Relaxed structures: NiGa

In NiGa, every Ga atom was replaced by Al, Zn or Ge. Each began in the structure of NiGa, and the atoms and the lattice relaxed within its symmetry.

NiAl (Pm-3m), held on the lattice of NiGa, spin-polarized, relaxed in PBE (GPAW):
{"group": "Pm-3m", "cell": {"a": 2.92}, "sites": [["Al", "1a", 0, 0, 0], ["Ni", "1b", 0.5, 0.5, 0.5]]}
